Crystal record: Fe3Co2Ni (P4/mmm)

The starting structure is that of CoFe (Pm-3m), with 1/3 of the Co replaced by Ni in one ordered arrangement.

Method
We optimised the atoms and lattice with plane-wave LDA in VASP, keeping the symmetry. We then ran r2SCAN (GPAW) and PW91 (GPAW) on the result.

Computing times, on virtual CPUs of a shared server
Method | k-points | One run
LDA (VASP) | 14×14×5 | not given
PW91 (GPAW) | 14×14×5 | 4.9 min on 6 CPUs
r2SCAN (GPAW) | 14×14×5 | 9.5 min on 8 CPUs
One run is the wall time to compute the 6-atom cell from scratch, at fixed geometry with those k-points, plus any analysis of its bands, orbitals and charges, which differs between methods.

The density of states is a broadened average over interpolated bands, and can be 20% or more from the value at the Fermi level itself. Bulk Fe3Co2Ni was computed with parallel spins. At its relaxed geometry under LDA, the lower of two antiparallel starts ends about 55 meV per magnetic atom higher, and no other order was tried. The k-mesh alone can make changes of about 3% in the density of states, so its trend here is hardly resolved. A review of the runs doubts the density of states, as the average over energy may be far from the value at the Fermi level itself, and can even change the other way.

Structure
{"space_group": "P4/mmm (No. 123)", "abc_angstrom": [2.81, 2.81, 8.033], "angles": [90, 90, 90], "sites": [["Fe", "1a", 0, 0, 0], ["Fe", "2g", 0, 0, 0.3334], ["Co", "2h", 0.5, 0.5, 0.1691], ["Ni", "1d", 0.5, 0.5, 0.5]]}

Stability
At 0 K, LDA finds no imaginary vibration at the zone centre. In LDA it is unstable against its elements.

Properties
Property | Method and value
Formation energy (eV/atom) | LDA gives 0.075
Spin moment per atom (μB) | LDA gives 1.95, r2SCAN gives 2.18, PW91 gives 2.01
Volume per atom (Å³) | LDA gives 10.57
Bulk modulus (GPa) | LDA gives 241
Density of states at E_F (states/eV per atom) | LDA gives 1.17, r2SCAN gives 0.78, PW91 gives 1.00
Shear modulus (GPa) | LDA gives 52

It has no band gap in LDA. The force field EAM disagrees on the bulk modulus, giving 166 GPa. The machine-learned potential SevenNet-0 has no result, as it relaxes the parent to another structure.